Relaxed structures: CuHf2Sb3

In CuHf2Sb3, every Hf atom was replaced by Nb or Ta. Each began in the structure of CuHf2Sb3, and the atoms and the lattice relaxed within its symmetry.

CuHf2Sb3 (P-4m2), relaxed in r2SCAN (our DFT code):
{"group": "P-4m2", "cell": {"a": 3.904, "c": 8.547}, "sites": [["Cu", "1a", 0, 0, 0], ["Hf", "2g", 0, 0.5, 0.2632], ["Sb", "1b", 0.5, 0.5, 0], ["Sb", "2g", 0, 0.5, 0.6235]]}

CuHf2Sb3 (P-4m2), relaxed in PBEsol (our DFT code):
{"group": "P-4m2", "cell": {"a": 3.861, "c": 8.478}, "sites": [["Cu", "1a", 0, 0, 0], ["Hf", "2g", 0, 0.5, 0.2622], ["Sb", "1b", 0.5, 0.5, 0], ["Sb", "2g", 0, 0.5, 0.622]]}

CuHf2Sb3 (P-4m2), relaxed in SOGGA (VASP):
{"group": "P-4m2", "cell": {"a": 3.841, "c": 8.457}, "sites": [["Cu", "1a", 0, 0, 0], ["Hf", "2g", 0, 0.5, 0.2618], ["Sb", "1b", 0.5, 0.5, 0], ["Sb", "2g", 0, 0.5, 0.6208]]}

CuHf2Sb3 (P-4m2), relaxed in rev-vdW-DF2 (CP2K):
{"group": "P-4m2", "cell": {"a": 3.944, "c": 8.562}, "sites": [["Cu", "1a", 0, 0, 0], ["Hf", "2g", 0, 0.5, 0.2617], ["Sb", "1b", 0.5, 0.5, 0], ["Sb", "2g", 0, 0.5, 0.6247]]}

CuNb2Sb3 (P-4m2), relaxed in PBEsol (our DFT code):
{"group": "P-4m2", "cell": {"a": 3.731, "c": 8.325}, "sites": [["Cu", "1a", 0, 0, 0], ["Nb", "2g", 0, 0.5, 0.2592], ["Sb", "1b", 0.5, 0.5, 0], ["Sb", "2g", 0, 0.5, 0.6168]]}

CuNb2Sb3 (P-4m2), relaxed in SOGGA (VASP):
{"group": "P-4m2", "cell": {"a": 3.712, "c": 8.304}, "sites": [["Cu", "1a", 0, 0, 0], ["Nb", "2g", 0, 0.5, 0.2591], ["Sb", "1b", 0.5, 0.5, 0], ["Sb", "2g", 0, 0.5, 0.6159]]}

CuNb2Sb3 (P-4m2), relaxed in rev-vdW-DF2 (CP2K):
{"group": "P-4m2", "cell": {"a": 3.816, "c": 8.433}, "sites": [["Cu", "1a", 0, 0, 0], ["Nb", "2g", 0, 0.5, 0.2588], ["Sb", "1b", 0.5, 0.5, 0], ["Sb", "2g", 0, 0.5, 0.6192]]}

CuTa2Sb3 (P-4m2), relaxed in PBEsol (our DFT code):
{"group": "P-4m2", "cell": {"a": 3.73, "c": 8.303}, "sites": [["Cu", "1a", 0, 0, 0], ["Sb", "1b", 0.5, 0.5, 0], ["Sb", "2g", 0, 0.5, 0.6148], ["Ta", "2g", 0, 0.5, 0.2583]]}

CuTa2Sb3 (P-4m2), relaxed in SOGGA (VASP):
{"group": "P-4m2", "cell": {"a": 3.713, "c": 8.296}, "sites": [["Cu", "1a", 0, 0, 0], ["Sb", "1b", 0.5, 0.5, 0], ["Sb", "2g", 0, 0.5, 0.6138], ["Ta", "2g", 0, 0.5, 0.2582]]}

CuTa2Sb3 (P-4m2), relaxed in rev-vdW-DF2 (CP2K):
{"group": "P-4m2", "cell": {"a": 3.812, "c": 8.381}, "sites": [["Cu", "1a", 0, 0, 0], ["Sb", "1b", 0.5, 0.5, 0], ["Sb", "2g", 0, 0.5, 0.6179], ["Ta", "2g", 0, 0.5, 0.258]]}
